Orthorhombic Mo4N3 from first principles

Mo4N3 was derived from Ti4N3 (Cmmm) by replacing Ti by Mo.

How was it computed?
The DFT code relaxed the cell in r2SCAN, with the DFT code's soft PAW datasets, plane waves to 500 eV, Gaussian smearing of 0.1 eV. A copy was also relaxed with the hybrid HSE06, PBEsol and the machine-learned potential PET-OMAD-S.

Computing times, on virtual CPUs of a shared AMD EPYC server
Method | k-points | One run
r2SCAN | 8×8×13 | 40 s on 1 CPU
PBEsol | 8×8×13 | 31 s on 1 CPU
r2SCAN+D3(BJ) | 8×8×13 | 33 s on 1 CPU
HSE06 | 7×7×11 | 43 s on 4 CPUs
PET-OMAD-S | n/a | under 1 s on 1 CPU
One run is the wall time to compute the 7-atom cell from scratch, at fixed geometry with those k-points, plus any analysis of its bands, orbitals and charges, which differs between methods.

A machine-learned potential finds that this structure, once disturbed, distorts and gains at least 9 meV per atom. HSE06 tends to make a metal's bands too wide and its moments too large, so a GGA is often nearer to measurement. The density of states is a broadened average over interpolated bands, and can be 20% or more from the value at the Fermi level itself.

Where are the atoms?
The crystal is orthorhombic, Cmmm (No. 65), with a = 6.072 Å, b = 8.489 Å, c = 2.959 Å. Its sites are N 2c (0, 1/2, 1/2), 4e (1/4, 1/4, 0); Mo 4g (0.221, 0, 0), 4j (0, 0.226, 1/2).

What does the calculation predict?
Property | r2SCAN | HSE06 | PBEsol | PET-OMAD-S
Formation energy (eV/atom) | −0.366 | −0.252 | −0.422 | −0.542
Volume per atom (Å³) | 10.89 | 10.66 | 10.68 | 10.60
Bulk modulus (GPa) | n/a | n/a | 355 | 335
Density of states at E_F (states/eV per atom) | 0.46 | 0.31 | 0.52 | n/a
Shear modulus (GPa) | n/a | n/a | 160 | 152
Debye temperature from elasticity (K) | n/a | n/a | 622 | 604
Highest phonon at Γ (cm⁻¹) | n/a | n/a | 657 | 636

It has no band gap in r2SCAN, and the states at the Fermi level are mainly Mo d. It has none in HSE06 either.

What is known of its stability?
At 0 K, PBEsol finds no imaginary vibration at the zone centre, though PET-OMAD-S finds it unstable, with imaginary vibration in a supercell of 56 atoms (down to 154i cm⁻¹).